Relaxed structures: Sc2Ge2Te5

Biaxial strain was applied to Sc2Ge2Te5 in the (0001) plane. Positive strain is tensile. Indices refer to the conventional cell of the ordered crystal (P-3m1). The atoms and the rest of the lattice relaxed, so that the only stress is the imposed one.

Sc2Ge2Te5 (P-3m1), -1.5% biaxial strain in the (0001) plane, relaxed in rev-vdW-DF2 (Quantum ESPRESSO):
{"group": "P-3m1", "cell": {"a": 4.106, "c": 17.249}, "sites": [["Ge", "2d", "1/3", "2/3", 0.8986], ["Sc", "2c", 0, 0, 0.3164], ["Te", "1a", 0, 0, 0], ["Te", "2d", "1/3", "2/3", 0.2053], ["Te", "2d", "1/3", "2/3", 0.5938]]}

Sc2Ge2Te5 (P-3m1), -2.25% biaxial strain in the (0001) plane, relaxed in rev-vdW-DF2 (Quantum ESPRESSO):
{"group": "P-3m1", "cell": {"a": 4.074, "c": 17.345}, "sites": [["Ge", "2d", "1/3", "2/3", 0.8984], ["Sc", "2c", 0, 0, 0.3166], ["Te", "1a", 0, 0, 0], ["Te", "2d", "1/3", "2/3", 0.2055], ["Te", "2d", "1/3", "2/3", 0.5931]]}

Sc2Ge2Te5 (P-3m1), -2.25% biaxial strain in the (0001) plane, other dimensions held, relaxed in rev-vdW-DF2 (Quantum ESPRESSO):
{"group": "P-3m1", "cell": {"a": 4.074, "c": 17.064}, "sites": [["Ge", "2d", "1/3", "2/3", 0.8979], ["Sc", "2c", 0, 0, 0.3183], ["Te", "1a", 0, 0, 0], ["Te", "2d", "1/3", "2/3", 0.2066], ["Te", "2d", "1/3", "2/3", 0.5904]]}
